Relaxed structures: GeSb2Se4

In GeSb2Se4, one Se atom in 16 (next to 3 Ge) was replaced by As, Br or Bi. All runs used one cell of 28 atoms, in which the atoms and the lattice relaxed.

GeSb2Se4 (R3m), relaxed in LDA (CP2K):
{"group": "R3m", "cell": {"a": 3.964, "c": 37.653}, "sites": [["Ge", "3a", 0, 0, 0.5682], ["Sb", "3a", 0, 0, 0.4297], ["Sb", "3a", 0, 0, 0.997], ["Se", "3a", 0, 0, 0.1377], ["Se", "3a", 0, 0, 0.2877], ["Se", "3a", 0, 0, 0.712], ["Se", "3a", 0, 0, 0.8678]]}

As substituting for Se (next to 3 Ge) in GeSb2Se4 (R3m), 1 in 16, relaxed in rev-vdW-DF2 (VASP):
{"group": "R3m", "cell": {"a": 8.02, "c": 38.553}, "sites": [["As", "3a", 0, 0, 0.3649], ["Ge", "3a", 0, 0, 0.0684], ["Ge", "9b", 0.0089, 0.5045, 0.0661], ["Sb", "3a", 0, 0, 0.4998], ["Sb", "3a", 0, 0, 0.9318], ["Sb", "9b", 0.001, 0.5005, 0.929], ["Sb", "9b", 0.0013, 0.5007, 0.4967], ["Se", "3a", 0, 0, 0.212], ["Se", "3a", 0, 0, 0.6363], ["Se", "3a", 0, 0, 0.788], ["Se", "9b", 0.0016, 0.5008, 0.3681], ["Se", "9b", 0.1675, 0.335, 0.5461], ["Se", "9b", 0.1679, 0.3358, 0.1225], ["Se", "9b", 0.1683, 0.3367, 0.9711]]}

As substituting for Se (next to 3 Ge) in GeSb2Se4 (R3m), 1 in 16, relaxed in LDA (CP2K):
{"group": "R3m", "cell": {"a": 7.895, "c": 37.417}, "sites": [["As", "3a", 0, 0, 0.3644], ["Ge", "3a", 0, 0, 0.0686], ["Ge", "9b", 0.0098, 0.5049, 0.0662], ["Sb", "3a", 0, 0, 0.4988], ["Sb", "3a", 0, 0, 0.9324], ["Sb", "9b", 0.0012, 0.5006, 0.93], ["Sb", "9b", 0.0018, 0.5009, 0.4961], ["Se", "3a", 0, 0, 0.2122], ["Se", "3a", 0, 0, 0.6384], ["Se", "3a", 0, 0, 0.7862], ["Se", "9b", 0.0005, 0.5003, 0.3677], ["Se", "9b", 0.1678, 0.3355, 0.546], ["Se", "9b", 0.1681, 0.3361, 0.1206], ["Se", "9b", 0.1689, 0.3377, 0.973]]}

Br substituting for Se (next to 3 Ge) in GeSb2Se4 (R3m), 1 in 16, relaxed in rev-vdW-DF2 (VASP):
{"group": "R3m", "cell": {"a": 8.093, "c": 39.17}, "sites": [["Br", "3a", 0, 0, 0.6306], ["Ge", "3a", 0, 0, 0.9301], ["Ge", "9b", 0.0243, 0.5122, 0.929], ["Sb", "3a", 0, 0, 0.0731], ["Sb", "3a", 0, 0, 0.5027], ["Sb", "9b", 0.0015, 0.5007, 0.0719], ["Sb", "9b", 0.0038, 0.5019, 0.5021], ["Se", "3a", 0, 0, 0.2121], ["Se", "3a", 0, 0, 0.3657], ["Se", "3a", 0, 0, 0.7894], ["Se", "9b", 0.1672, 0.3344, 0.1224], ["Se", "9b", 0.1677, 0.3353, 0.5435], ["Se", "9b", 0.1677, 0.3355, 0.6998], ["Se", "9b", 0.1692, 0.3384, 0.9634]]}

Br substituting for Se (next to 3 Ge) in GeSb2Se4 (R3m), 1 in 16, relaxed in LDA (CP2K):
{"group": "R3m", "cell": {"a": 7.978, "c": 37.88}, "sites": [["Br", "3a", 0, 0, 0.6313], ["Ge", "3a", 0, 0, 0.9303], ["Ge", "9b", 0.0249, 0.5124, 0.9289], ["Sb", "3a", 0, 0, 0.0723], ["Sb", "3a", 0, 0, 0.5039], ["Sb", "9b", 0.0019, 0.501, 0.0707], ["Sb", "9b", 0.0045, 0.5022, 0.5025], ["Se", "3a", 0, 0, 0.2136], ["Se", "3a", 0, 0, 0.3632], ["Se", "3a", 0, 0, 0.789], ["Se", "9b", 0.1675, 0.3349, 0.1224], ["Se", "9b", 0.1678, 0.3357, 0.5456], ["Se", "9b", 0.1683, 0.3365, 0.6978], ["Se", "9b", 0.1692, 0.3383, 0.9642]]}

Bi substituting for Se (next to 3 Ge) in GeSb2Se4 (R3m), 1 in 16, relaxed in rev-vdW-DF2 (VASP):
{"group": "R3m", "cell": {"a": 8.097, "c": 38.777}, "sites": [["Bi", "3a", 0, 0, 0.362], ["Ge", "3a", 0, 0, 0.0701], ["Ge", "9b", 0.1719, 0.3438, 0.4017], ["Sb", "3a", 0, 0, 0.5], ["Sb", "3a", 0, 0, 0.9293], ["Sb", "9b", 0.1667, 0.3334, 0.8302], ["Sb", "9b", 0.1667, 0.3335, 0.2612], ["Se", "3a", 0, 0, 0.2115], ["Se", "3a", 0, 0, 0.6347], ["Se", "3a", 0, 0, 0.788], ["Se", "9b", 0.0067, 0.5033, 0.37], ["Se", "9b", 0.1667, 0.3334, 0.5458], ["Se", "9b", 0.1667, 0.3334, 0.1236], ["Se", "9b", 0.1667, 0.3335, 0.9689]]}

Bi substituting for Se (next to 3 Ge) in GeSb2Se4 (R3m), 1 in 16, relaxed in LDA (CP2K):
{"group": "R3m", "cell": {"a": 7.972, "c": 37.738}, "sites": [["Bi", "3a", 0, 0, 0.6371], ["Ge", "3a", 0, 0, 0.93], ["Ge", "9b", 0.0118, 0.5059, 0.9315], ["Sb", "3a", 0, 0, 0.0704], ["Sb", "3a", 0, 0, 0.501], ["Sb", "9b", 0.0002, 0.5001, 0.0713], ["Sb", "9b", 0.0004, 0.5002, 0.5035], ["Se", "3a", 0, 0, 0.2132], ["Se", "3a", 0, 0, 0.3636], ["Se", "3a", 0, 0, 0.7883], ["Se", "9b", 0, 0.5, 0.2114], ["Se", "9b", 0.0002, 0.5001, 0.7876], ["Se", "9b", 0.1669, 0.3338, 0.6963], ["Se", "9b", 0.1699, 0.3397, 0.9639]]}
